Relaxed structures: SnHf2MoS8

One point defect at a time was put into SnHf2MoS8: S vacancy (next to 2 Hf and 1 Mo); Sn-on-Hf antisite. The perfect cell has 24 atoms. Its lattice was held, and the atoms relaxed.

A neutral S vacancy (next to 2 Hf and 1 Mo) in SnHf2MoS8 (C2/m), 24-atom cell, relaxed in r2SCAN:
23
Lattice="0 -7.2683 0 -2.0324 3.6341 -6.182 12.1219 0 0.0294" pbc="T T T"
Sn 4.076 0 -6.163
Sn 10.093 -3.634 -6.113
S 0.148 0 -4.71
S 5.828 -3.634 -4.639
S 2.938 -1.708 -4.56
S 2.938 1.708 -4.56
S 0.102 -3.634 -4.422
S 6.04 0 -4.426
S 9.085 -2.015 -4.327
S 9.085 2.015 -4.327
Mo 7.619 -3.634 -3.333
Hf -0.735 -1.651 -3.224
Hf -0.735 1.651 -3.224
Mo 2.129 0 -3.051
Hf 4.867 -1.759 -3.002
Hf 4.867 1.759 -3.002
S 7.148 -5.269 -1.719
S 7.148 -1.999 -1.719
S 10.157 0 -1.728
S 1.071 -5.538 -1.554
S 3.963 -3.634 -1.594
S 1.071 -1.731 -1.554
S 4.017 0 -1.48

A neutral S vacancy (next to 2 Hf and 1 Mo) in SnHf2MoS8 (C2/m), 24-atom cell, relaxed in PBEsol:
23
Lattice="0 -7.1424 0 -1.981 3.5712 -6.1714 11.8473 0 0.0189" pbc="T T T"
Sn 9.843 -3.571 -6.139
Sn 4.013 0 -6.139
S 0.171 0 -4.733
S 5.66 -3.571 -4.639
S 2.851 -1.704 -4.551
S 2.851 1.704 -4.551
S 0.145 -3.571 -4.469
S 5.956 0 -4.396
S 8.851 -1.954 -4.333
S 8.851 1.954 -4.333
Mo 7.444 -3.571 -3.323
Hf -0.71 -1.633 -3.235
Hf -0.71 1.633 -3.235
Hf 4.762 -5.407 -2.984
Hf 4.762 -1.735 -2.984
Mo 2.087 0 -3.042
S 9.879 0 -1.776
S 7.018 -5.205 -1.708
S 7.018 -1.937 -1.708
S 1.076 -5.415 -1.563
S 3.837 -3.571 -1.559
S 1.076 -1.728 -1.563
S 3.922 0 -1.439

A neutral Sn-on-Hf antisite in SnHf2MoS8 (C2/m), 24-atom cell, relaxed in r2SCAN:
24
Lattice="0 -7.2683 0 -2.0324 3.6341 -6.182 12.1219 0 0.0294" pbc="T T T"
S 0.027 -3.6 -4.599
S 6.048 -3.632 -4.564
S 2.967 -1.771 -4.565
S 9.014 -1.863 -4.54
S 0.098 -0.026 -4.48
S 6.089 0.003 -4.484
S 2.929 1.648 -4.472
S 9.021 1.999 -4.517
Mo 7.928 -3.469 -3.105
Hf -1.016 -1.817 -3.091
Hf 5.045 -1.817 -3.076
Sn -1.016 1.817 -3.091
Hf 5.045 1.817 -3.076
Mo 2.162 -0.166 -3.048
S 7.16 -5.282 -1.68
S 4 -3.637 -1.668
S 9.991 -3.608 -1.672
S 1.069 -5.633 -1.635
S 7.123 -1.863 -1.587
S 1.076 -1.771 -1.612
S 4.041 -0.002 -1.588
S 10.063 -0.034 -1.553
Sn 6.061 -3.634 0.015
Sn 0 0 0

A neutral Sn-on-Hf antisite in SnHf2MoS8 (C2/m), 24-atom cell, relaxed in PBEsol:
24
Lattice="0 -7.1424 0 -1.981 3.5712 -6.1714 11.8473 0 0.0189" pbc="T T T"
S 5.895 -3.566 -4.595
S 0.082 -3.53 -4.598
S 2.883 -1.784 -4.576
S 8.786 -1.797 -4.546
S 0.111 -0.038 -4.499
S 5.998 0.005 -4.492
S 2.835 1.644 -4.459
S 8.777 1.958 -4.508
Mo 7.734 -3.386 -3.104
Hf -0.991 -1.786 -3.086
Hf 4.933 -1.786 -3.076
Sn -0.991 1.786 -3.086
Hf 4.933 1.786 -3.076
Mo 2.132 -0.185 -3.048
S 7.031 -5.215 -1.693
S 3.869 -3.576 -1.661
S 9.755 -3.533 -1.654
S 1.089 -5.53 -1.645
S 1.08 -1.774 -1.606
S 6.983 -1.788 -1.576
S 3.971 -0.005 -1.557
S 9.785 -0.041 -1.554
Sn 5.924 -3.571 0.009
Sn 0 0 0
